Relaxed structures: GaN

One point defect at a time was put into GaN: N vacancy; N interstitial; Li interstitial. The perfect cell has 28 atoms. Its lattice was held, and the atoms relaxed.

A neutral N vacancy in GaN (R-3m), 28-atom cell, relaxed in PBEsol (VASP):
{"group": "R3", "cell": {"a": 8.326, "c": 16.6}, "sites": [["Ga", "3a", 0, 0, 0.4264], ["Ga", "3a", 0, 0, 0.5729], ["Ga", "9b", 0.0445, 0.8193, 0.0898], ["Ga", "9b", 0.0487, 0.809, 0.2393], ["Ga", "9b", 0.1439, 0.4266, 0.4272], ["Ga", "9b", 0.1498, 0.4375, 0.5762], ["N", "3a", 0, 0, 0.9695], ["N", "9b", 0.049, 0.8108, 0.6213], ["N", "9b", 0.0509, 0.8101, 0.711], ["N", "9b", 0.1431, 0.4284, 0.9537], ["N", "9b", 0.1432, 0.4261, 0.0435]]}

A neutral N interstitial in GaN (R-3m), 28-atom cell, spin-polarized, relaxed in PBEsol (VASP):
29
Lattice="3.1468 3.6336 5.5334 4.7202 -0.9084 -5.5334 -1.5734 4.542 -5.5334" pbc="T T T"
N 3.136 3.618 -10.337
Ga 1.555 2.746 -7.091
Ga 3.148 5.513 -6.795
N 3.114 1.821 -6.394
N 1.559 4.544 -6.267
N 4.726 4.518 -6.239
N 3.113 1.813 -4.92
N 1.577 4.54 -4.762
N 4.729 4.537 -4.734
Ga 4.725 0.935 -4.28
Ga 1.574 0.988 -3.963
Ga -0.002 3.638 -4.003
Ga 3.179 3.578 -3.969
Ga 4.733 6.36 -3.935
N 4.736 1.98 -2.791
Ga 1.581 0.913 -1.581
Ga -0.001 3.643 -1.595
Ga 6.24 3.569 -1.562
Ga 3.231 3.616 -1.546
Ga 1.561 6.334 -1.542
N 1.618 2.735 -0.864
N 3.152 5.462 -0.757
N 4.724 2.758 -0.491
N 1.629 2.719 0.614
N 3.141 5.464 0.738
N 4.722 2.789 0.962
Ga 1.576 4.485 1.542
Ga 3.12 1.81 1.587
N 3.143 3.626 4.752

A neutral Li interstitial in GaN (R-3m), 28-atom cell, relaxed in PBEsol (VASP):
{"group": "R3", "cell": {"a": 8.326, "c": 16.6}, "sites": [["Ga", "3a", 0, 0, 0.3023], ["Ga", "3a", 0, 0, 0.4417], ["Ga", "9b", 0.0485, 0.8099, 0.9525], ["Ga", "9b", 0.051, 0.7971, 0.0952], ["Ga", "9b", 0.1415, 0.4303, 0.4332], ["Ga", "9b", 0.1432, 0.4276, 0.2886], ["Li", "3a", 0, 0, 0.1746], ["N", "3a", 0, 0, 0.8152], ["N", "3a", 0, 0, 0.906], ["N", "9b", 0.0489, 0.81, 0.574], ["N", "9b", 0.0531, 0.8133, 0.4838], ["N", "9b", 0.1442, 0.431, 0.9067], ["N", "9b", 0.1444, 0.4307, 0.8139]]}
